Computed properties of CuTi2Sb2P (Cm)

This crystal was derived from CuTi2Sb3 (P-4m2) by replacing 33.3% of the Sb by P in an ordered pattern.

Method
The geometry is from r2SCAN (500 eV cutoff) under symmetry constraints. Values from the hybrid HSE06 and PBEsol follow a separate relaxation.

Computing times, on virtual CPUs of a shared AMD EPYC server
Method | k-points | One run
r2SCAN | 6×6×6 | 2.7 min on 1 CPU
PBEsol | 6×6×6 | 2 min on 1 CPU
r2SCAN+SOC | 6×6×6 | 2.1 min on 6 CPUs
HSE06 | 6×6×6 | 4.1 min on 8 CPUs
PBEsol+DMFT (w2dynamics) | 8×8×8 | not given
One run is the wall time to compute the 12-atom cell from scratch, at fixed geometry with those k-points, plus any analysis of its bands, orbitals and charges, which differs between methods. DMFT's k-points and times are for primitive cells, which can have fewer atoms, and one run covers its bands and all the iterations of its loop.

The formation energy's elemental references include orthorhombic P. HSE06 tends to make a metal's bands too wide and its moments too large, so a GGA is often nearer to measurement. The density of states is a broadened average over interpolated bands, and can be 20% or more from the value at the Fermi level itself.

Structure
The crystal is monoclinic (Cm). Its primitive cell in extended XYZ format, in Å:
12
Lattice="-3.6983 3.6079 -0.0092 -3.6983 -3.6079 -0.0092 3.7186 0 8.1703" pbc="T T T"
Ti -3.861 -1.804 1.971
Ti -3.533 1.804 2.02
Ti 1.868 0.113 6.036
Ti -1.831 -0.113 6.027
Cu 0.01 -3.535 8.027
Cu 0.01 -0.073 8.027
Sb -5.473 1.804 0.003
Sb -0.056 1.804 4.994
Sb -5.532 0.085 3.111
Sb -1.833 -0.085 3.12
P 1.818 1.804 8.164
P 0.065 -1.804 5.581

Properties
Property | r2SCAN | HSE06 | PBEsol
Formation energy (eV/atom) | −0.372 | −0.387 | −0.402
Volume per atom (Å³) | 18.15 | 17.96 | 17.46
Bulk modulus (GPa) | n/a | n/a | 115
Density of states within 0.4 eV of E_F (states/eV per atom) | 0.60 | 0.41 | 0.70
Shear modulus (GPa) | n/a | n/a | 54
Debye temperature from elasticity (K) | n/a | n/a | 358

It has no band gap in r2SCAN, and the states at the Fermi level are mainly Ti d. It has none in HSE06 either. Dynamical mean-field theory (PBEsol+DMFT in w2dynamics; U = 3.7 eV and J = 0.57 eV on Ti d; a static U of 2 eV on P p and 2 eV on Sb p) describes the paramagnet at 600 K. Such results depend on U and J, and some true Mott insulators stay metals. The paramagnet is a Fermi liquid. It has a mass enhancement of 1.2 and no large unscreened d moment.

Stability
At 0 K, r2SCAN finds no imaginary vibration at the zone centre. Its r2SCAN energy of mixing from CuTi2Sb3 and CuTi2P3 in the P-4m2 structure is +88 meV/atom.